Relaxed structures: Mg4Au3Bi

The amount of Pt in Mg4Au3Bi was varied, by putting it in place of one Au atom (8-fold site) in cells of 32 and 16 atoms. In each cell the atoms and the lattice relaxed.

Mg4Au3Bi (R-3m), relaxed in HSE06:
{"group": "R-3m", "cell": {"a": 4.676, "c": 25.61}, "sites": [["Au", "3a", 0, 0, 0], ["Au", "6c", 0, 0, 0.2646], ["Bi", "3b", 0, 0, 0.5], ["Mg", "6c", 0, 0, 0.1103], ["Mg", "6c", 0, 0, 0.3717]]}

Pt substituting for Au (8-fold site) in Mg4Au3Bi (R-3m), 8.33% Pt, relaxed in r2SCAN:
{"group": "R-3m", "cell": {"a": 9.284, "c": 25.617}, "sites": [["Au", "6c", 0, 0, 0.2681], ["Au", "9e", 0, 0.5, 0], ["Au", "18h", 0.0003, 0.5001, 0.736], ["Bi", "3b", 0, 0, 0.5], ["Bi", "9d", 0, 0.5, 0.5], ["Mg", "6c", 0, 0, 0.1076], ["Mg", "6c", 0, 0, 0.3737], ["Mg", "18h", 0.0031, 0.5016, 0.8904], ["Mg", "18h", 0.0061, 0.503, 0.6295], ["Pt", "3a", 0, 0, 0]]}

Pt substituting for Au (8-fold site) in Mg4Au3Bi (R-3m), 8.33% Pt, relaxed in PBEsol:
{"group": "R-3m", "cell": {"a": 9.289, "c": 24.99}, "sites": [["Au", "6c", 0, 0, 0.2622], ["Au", "9e", 0, 0.5, 0], ["Au", "18h", 0.0002, 0.5001, 0.2593], ["Bi", "3b", 0, 0, 0.5], ["Bi", "9d", 0, 0.5, 0.5], ["Mg", "6c", 0, 0, 0.1083], ["Mg", "6c", 0, 0, 0.3713], ["Mg", "18h", 0.0019, 0.501, 0.8895], ["Mg", "18h", 0.006, 0.503, 0.6307], ["Pt", "3a", 0, 0, 0]]}

Pt substituting for Au (8-fold site) in Mg4Au3Bi (R-3m), 8.33% Pt, relaxed in HSE06:
{"group": "R-3m", "cell": {"a": 9.348, "c": 25.284}, "sites": [["Au", "6c", 0, 0, 0.2653], ["Au", "9e", 0, 0.5, 0], ["Au", "18h", 0.0002, 0.5001, 0.2609], ["Bi", "3b", 0, 0, 0.5], ["Bi", "9d", 0, 0.5, 0.5], ["Mg", "6c", 0, 0, 0.1081], ["Mg", "6c", 0, 0, 0.3727], ["Mg", "18h", 0.0031, 0.5016, 0.8894], ["Mg", "18h", 0.007, 0.5035, 0.6304], ["Pt", "3a", 0, 0, 0]]}

Pt substituting for Au (8-fold site) in Mg4Au3Bi (R-3m), 16.7% Pt, relaxed in r2SCAN:
16
Lattice="2.3117 -4.004 0 -4.6234 0 0 2.3117 1.3347 -17.0912" pbc="T T T"
Mg 0 0 -16.157
Au 2.312 -1.335 -15.361
Mg 0 -2.669 -14.356
Bi 0 0 -12.828
Mg 2.312 -1.335 -11.385
Au 0 -2.669 -10.305
Mg 0 0 -9.539
Au 2.312 -1.335 -8.546
Mg 0 -2.669 -7.552
Au 0 0 -6.787
Mg -2.312 -1.335 -5.707
Bi 0 -2.669 -4.263
Mg 0 0 -2.736
Au -2.312 -1.335 -1.731
Mg 0 -2.669 -0.935
Pt 0 0 0

Pt substituting for Au (8-fold site) in Mg4Au3Bi (R-3m), 16.7% Pt, relaxed in PBEsol:
16
Lattice="2.3115 -4.0037 0 -4.6231 0 0 2.3115 1.3346 -16.7113" pbc="T T T"
Mg 0 0 -15.827
Au 2.312 -1.335 -14.91
Mg 0 -2.669 -14.014
Bi 0 0 -12.543
Mg 2.312 -1.335 -11.141
Au 0 -2.669 -10.192
Mg 0 0 -9.289
Au 2.312 -1.335 -8.356
Mg 0 -2.669 -7.422
Au 0 0 -6.519
Mg -2.312 -1.335 -5.57
Bi 0 -2.669 -4.169
Mg 0 0 -2.697
Au -2.312 -1.335 -1.801
Mg 0 -2.669 -0.884
Pt 0 0 0

Pt substituting for Au (8-fold site) in Mg4Au3Bi (R-3m), 16.7% Pt, relaxed in HSE06:
16
Lattice="2.3254 -4.0277 0 -4.6508 0 0 2.3254 1.3426 -16.9144" pbc="T T T"
Mg 0 0 -16.011
Au 2.325 -1.343 -15.137
Mg 0 -2.685 -14.194
Bi 0 0 -12.699
Mg 2.325 -1.343 -11.288
Au 0 -2.685 -10.257
Mg 0 0 -9.425
Au 2.325 -1.343 -8.457
Mg 0 -2.685 -7.49
Au 0 0 -6.657
Mg -2.325 -1.343 -5.627
Bi 0 -2.685 -4.215
Mg 0 0 -2.72
Au -2.325 -1.343 -1.777
Mg 0 -2.685 -0.903
Pt 0 0 0
